Relaxed structures: RuNiSi2

The outermost plane of Ru on both faces of a (110) film of RuNiSi2 was replaced by V, Co or Ir. The film has 16 atoms in its cell. They relaxed, at the in-plane lattice that an earlier step gave it.

A (110) film of RuNiSi2, about 8 Å thick, relaxed in PBEsol (VASP):
16
Lattice="5.511 0 0 0 4.1127 0 0 0 19.1687" pbc="T T F"
Si 1.446 2.056 6.442
Si 4.065 2.056 6.442
Ru 0 0 6.572
Ni 2.756 0 6.564
Si 1.429 0 8.506
Si 4.082 0 8.506
Ru 0 2.056 8.582
Ni 2.756 2.056 8.615
Ru 0 0 10.587
Ni 2.756 0 10.554
Si 1.429 2.056 10.662
Si 4.082 2.056 10.662
Ru 0 2.056 12.596
Ni 2.756 2.056 12.605
Si 1.446 0 12.727
Si 4.065 0 12.727

A (110) film of RuNiSi2, about 8 Å thick, relaxed in PBE (CP2K):
16
Lattice="5.511 0 0 0 4.1127 0 0 0 19.1687" pbc="T T F"
Si 1.446 2.056 6.342
Si 4.065 2.056 6.342
Ru 0 0 6.504
Ni 2.756 0 6.454
Si 1.433 0 8.472
Si 4.078 0 8.472
Ru 0 2.056 8.557
Ni 2.756 2.056 8.589
Ru 0 0 10.611
Ni 2.756 0 10.58
Si 1.433 2.056 10.696
Si 4.078 2.056 10.696
Ru 0 2.056 12.665
Ni 2.756 2.056 12.715
Si 1.446 0 12.827
Si 4.065 0 12.827

A (110) film of RuNiSi2, about 8 Å thick, with V for the outermost Ru, spin-polarized, relaxed in PBEsol (VASP):
16
Lattice="5.511 0 0 0 4.1127 0 0 0 19.2826" pbc="T T F"
V 0 0 6.5
Si 1.498 2.056 6.524
Si 4.013 2.056 6.524
Ni 2.756 0 6.653
Si 1.395 0 8.56
Si 4.116 0 8.56
Ru 0 2.056 8.634
Ni 2.756 2.056 8.745
Ni 2.756 0 10.538
Ru 0 0 10.649
Si 1.395 2.056 10.723
Si 4.116 2.056 10.723
Ni 2.756 2.056 12.63
Si 1.498 0 12.758
Si 4.013 0 12.758
V 0 2.056 12.782

A (110) film of RuNiSi2, about 8 Å thick, with V for the outermost Ru, spin-polarized, relaxed in PBE (CP2K):
16
Lattice="5.511 0 0 0 4.1127 0 0 0 19.2826" pbc="T T F"
V 0 0 6.424
Si 1.496 2.056 6.415
Si 4.015 2.056 6.415
Ni 2.756 0 6.583
Si 1.401 0 8.545
Si 4.11 0 8.545
Ru 0 2.056 8.61
Ni 2.756 2.056 8.692
Ni 2.756 0 10.591
Ru 0 0 10.673
Si 1.401 2.056 10.737
Si 4.11 2.056 10.737
Ni 2.756 2.056 12.7
Si 1.496 0 12.868
Si 4.015 0 12.868
V 0 2.056 12.859

A (110) film of RuNiSi2, about 8 Å thick, with Co for the outermost Ru, relaxed in PBEsol (VASP):
16
Lattice="5.511 0 0 0 4.1127 0 0 0 19.2826" pbc="T T F"
Si 1.351 2.056 6.512
Si 4.16 2.056 6.512
Ni 2.756 0 6.59
Co 0 0 6.763
Si 1.431 0 8.53
Si 4.08 0 8.53
Ru 0 2.056 8.644
Ni 2.756 2.056 8.68
Ru 0 0 10.639
Ni 2.756 0 10.603
Si 1.431 2.056 10.753
Si 4.08 2.056 10.753
Co 0 2.056 12.519
Ni 2.756 2.056 12.693
Si 1.351 0 12.771
Si 4.16 0 12.771

A (110) film of RuNiSi2, about 8 Å thick, with Co for the outermost Ru, relaxed in PBE (CP2K):
16
Lattice="5.511 0 0 0 4.1127 0 0 0 19.2826" pbc="T T F"
Si 1.341 2.056 6.421
Si 4.17 2.056 6.421
Ni 2.756 0 6.463
Co 0 0 6.691
Si 1.438 0 8.484
Si 4.073 0 8.484
Ru 0 2.056 8.612
Ni 2.756 2.056 8.696
Ni 2.756 0 10.587
Ru 0 0 10.671
Si 1.438 2.056 10.799
Si 4.073 2.056 10.799
Co 0 2.056 12.592
Ni 2.756 2.056 12.82
Si 1.341 0 12.862
Si 4.17 0 12.862

A (110) film of RuNiSi2, about 8 Å thick, with Ir for the outermost Ru, relaxed in PBEsol (VASP):
16
Lattice="5.511 0 0 0 4.1127 0 0 0 19.2826" pbc="T T F"
Si 1.399 2.056 6.411
Si 4.112 2.056 6.411
Ir 0 0 6.649
Ni 2.756 0 6.585
Ni 2.756 2.056 8.502
Si 1.458 0 8.596
Si 4.053 0 8.596
Ru 0 2.056 8.644
Ru 0 0 10.639
Si 1.458 2.056 10.686
Si 4.053 2.056 10.686
Ni 2.756 0 10.78
Ir 0 2.056 12.634
Ni 2.756 2.056 12.698
Si 1.399 0 12.871
Si 4.112 0 12.871

A (110) film of RuNiSi2, about 8 Å thick, with Ir for the outermost Ru, relaxed in PBE (CP2K):
16
Lattice="5.511 0 0 0 4.1127 0 0 0 19.2826" pbc="T T F"
Si 1.398 2.056 6.308
Si 4.113 2.056 6.308
Ni 2.756 0 6.441
Ir 0 0 6.587
Ni 2.756 2.056 8.464
Si 1.462 0 8.563
Si 4.049 0 8.563
Ru 0 2.056 8.618
Ru 0 0 10.665
Si 1.462 2.056 10.72
Si 4.049 2.056 10.72
Ni 2.756 0 10.819
Ir 0 2.056 12.696
Ni 2.756 2.056 12.841
Si 1.398 0 12.975
Si 4.113 0 12.975
